V2CrN3 (Immm)

V2CrN3 was derived from Nb2CrN3 (Immm; itself made from NbN by substitution) by replacing Nb by V.

VASP relaxed the cell in PBE, with PBE PAW potentials (N, V_sv, Cr_pv), a 520 eV cutoff, Gaussian smearing of 0.1 eV. A copy was also relaxed with the machine-learned potential SevenNet-l3i5.

Computing times, on virtual CPUs of a shared server
Method | k-points | One run
PBE (VASP) | 13×13×13 | 2.9 min on 12 CPUs
SevenNet-l3i5 | n/a | under 1 s on 1 CPU
One run is the wall time to compute the 6-atom cell from scratch, at fixed geometry with those k-points, plus any analysis of its bands, orbitals and charges, which differs between methods.

A machine-learned potential finds that this structure, once disturbed, distorts and gains at least 30 meV per atom. The spins were started parallel, and another order may lie lower.

The crystal is orthorhombic (Immm). Its primitive cell in JSON:
{"lattice_angstrom": [[-2.9302, 0.0, 0.0], [0.0, 4.1509, 0.0], [1.4651, -2.0754, -4.3516]], "species": ["N", "N", "N", "Cr", "V", "V"], "fractional": [[0.1663, 0.1663, 0.3327], [0.8337, 0.8337, 0.6673], [0.5, 0.5, 0.0], [0.5, 0.0, 0.0], [0.84, 0.34, 0.68], [0.16, 0.66, 0.32]]}

Property | Method and value
Formation energy (eV/atom) | SevenNet-l3i5 gives −0.850
Volume per atom (Å³) | SevenNet-l3i5 gives 8.75

At 0 K, SevenNet-l3i5 finds it unstable, with imaginary vibration at the zone centre (down to 134i cm⁻¹).